Relaxed structures: SnCu

Hydrostatic pressure was applied to SnCu. The atoms and the lattice relaxed at each pressure.

SnCu (P63/mmc), relaxed in vdW-DF-cx (SIESTA):
{"group": "P6_3/mmc", "cell": {"a": 4.169, "c": 5.009}, "sites": [["Cu", "2a", 0, 0, 0], ["Sn", "2c", "1/3", "2/3", 0.25]]}

SnCu (P63/mmc), at 2 GPa, relaxed in PBEsol (our DFT code):
{"group": "P6_3/mmc", "cell": {"a": 4.094, "c": 4.94}, "sites": [["Cu", "2a", 0, 0, 0], ["Sn", "2c", "1/3", "2/3", 0.25]]}

SnCu (P63/mmc), at 2 GPa, relaxed in r2SCAN (our DFT code):
{"group": "P6_3/mmc", "cell": {"a": 4.114, "c": 4.971}, "sites": [["Cu", "2a", 0, 0, 0], ["Sn", "2c", "1/3", "2/3", 0.25]]}

SnCu (P63/mmc), at 2 GPa, relaxed in vdW-DF-cx (SIESTA):
{"group": "P6_3/mmc", "cell": {"a": 4.141, "c": 4.974}, "sites": [["Cu", "2a", 0, 0, 0], ["Sn", "2c", "1/3", "2/3", 0.25]]}

SnCu (P63/mmc), at 4 GPa, relaxed in PBEsol (our DFT code):
{"group": "P6_3/mmc", "cell": {"a": 4.067, "c": 4.911}, "sites": [["Cu", "2a", 0, 0, 0], ["Sn", "2c", "1/3", "2/3", 0.25]]}

SnCu (P63/mmc), at 4 GPa, relaxed in r2SCAN (our DFT code):
{"group": "P6_3/mmc", "cell": {"a": 4.087, "c": 4.941}, "sites": [["Cu", "2a", 0, 0, 0], ["Sn", "2c", "1/3", "2/3", 0.25]]}

SnCu (P63/mmc), at 4 GPa, relaxed in vdW-DF-cx (SIESTA):
{"group": "P6_3/mmc", "cell": {"a": 4.114, "c": 4.945}, "sites": [["Cu", "2a", 0, 0, 0], ["Sn", "2c", "1/3", "2/3", 0.25]]}

SnCu (P63/mmc), at 6 GPa, relaxed in LDA (VASP):
{"group": "P6_3/mmc", "cell": {"a": 4.013, "c": 4.848}, "sites": [["Cu", "2a", 0, 0, 0], ["Sn", "2c", "1/3", "2/3", 0.25]]}

SnCu (P63/mmc), at 6 GPa, relaxed in r2SCAN (our DFT code):
{"group": "P6_3/mmc", "cell": {"a": 4.063, "c": 4.912}, "sites": [["Cu", "2a", 0, 0, 0], ["Sn", "2c", "1/3", "2/3", 0.25]]}

SnCu (P63/mmc), at 6 GPa, relaxed in vdW-DF-cx (SIESTA):
{"group": "P6_3/mmc", "cell": {"a": 4.09, "c": 4.915}, "sites": [["Cu", "2a", 0, 0, 0], ["Sn", "2c", "1/3", "2/3", 0.25]]}
